Relaxed structures: InO

Hydrostatic pressure was applied to InO. The atoms and the lattice relaxed at each pressure.

InO (I4/mmm), relaxed in mBEEF (VASP):
{"group": "I4/mmm", "cell": {"a": 3.938, "c": 9.476}, "sites": [["In", "4e", 0, 0, 0.1458], ["O", "4d", 0, 0.5, 0.25]]}

InO (I4/mmm), at 2 GPa, relaxed in r2SCAN (VASP):
{"group": "I4/mmm", "cell": {"a": 3.897, "c": 9.454}, "sites": [["In", "4e", 0, 0, 0.1449], ["O", "4d", 0, 0.5, 0.25]]}

InO (I4/mmm), at 2 GPa, relaxed in PBEsol (Quantum ESPRESSO):
{"group": "I4/mmm", "cell": {"a": 3.872, "c": 9.407}, "sites": [["In", "4e", 0, 0, 0.1443], ["O", "4d", 0, 0.5, 0.25]]}

InO (I4/mmm), at 2 GPa, relaxed in WC (ABINIT):
{"group": "I4/mmm", "cell": {"a": 3.881, "c": 9.419}, "sites": [["In", "4e", 0, 0, 0.1443], ["O", "4d", 0, 0.5, 0.25]]}

InO (I4/mmm), at 2 GPa, relaxed in mBEEF (VASP):
{"group": "I4/mmm", "cell": {"a": 3.911, "c": 9.41}, "sites": [["In", "4e", 0, 0, 0.145], ["O", "4d", 0, 0.5, 0.25]]}

InO (I4/mmm), at 4 GPa, relaxed in r2SCAN (VASP):
{"group": "I4/mmm", "cell": {"a": 3.872, "c": 9.403}, "sites": [["In", "4e", 0, 0, 0.1442], ["O", "4d", 0, 0.5, 0.25]]}

InO (I4/mmm), at 4 GPa, relaxed in PBEsol (Quantum ESPRESSO):
{"group": "I4/mmm", "cell": {"a": 3.846, "c": 9.356}, "sites": [["In", "4e", 0, 0, 0.1436], ["O", "4d", 0, 0.5, 0.25]]}

InO (I4/mmm), at 4 GPa, relaxed in WC (ABINIT):
{"group": "I4/mmm", "cell": {"a": 3.854, "c": 9.369}, "sites": [["In", "4e", 0, 0, 0.1435], ["O", "4d", 0, 0.5, 0.25]]}

InO (I4/mmm), at 4 GPa, relaxed in mBEEF (VASP):
{"group": "I4/mmm", "cell": {"a": 3.888, "c": 9.355}, "sites": [["In", "4e", 0, 0, 0.1444], ["O", "4d", 0, 0.5, 0.25]]}

InO (I4/mmm), at 8 GPa, relaxed in r2SCAN (VASP):
{"group": "I4/mmm", "cell": {"a": 3.827, "c": 9.317}, "sites": [["In", "4e", 0, 0, 0.1431], ["O", "4d", 0, 0.5, 0.25]]}

InO (I4/mmm), at 8 GPa, relaxed in PBEsol (Quantum ESPRESSO):
{"group": "I4/mmm", "cell": {"a": 3.799, "c": 9.273}, "sites": [["In", "4e", 0, 0, 0.1424], ["O", "4d", 0, 0.5, 0.25]]}

InO (I4/mmm), at 8 GPa, relaxed in WC (ABINIT):
{"group": "I4/mmm", "cell": {"a": 3.807, "c": 9.284}, "sites": [["In", "4e", 0, 0, 0.1423], ["O", "4d", 0, 0.5, 0.25]]}

InO (I4/mmm), at 8 GPa, relaxed in mBEEF (VASP):
{"group": "I4/mmm", "cell": {"a": 3.843, "c": 9.262}, "sites": [["In", "4e", 0, 0, 0.1434], ["O", "4d", 0, 0.5, 0.25]]}
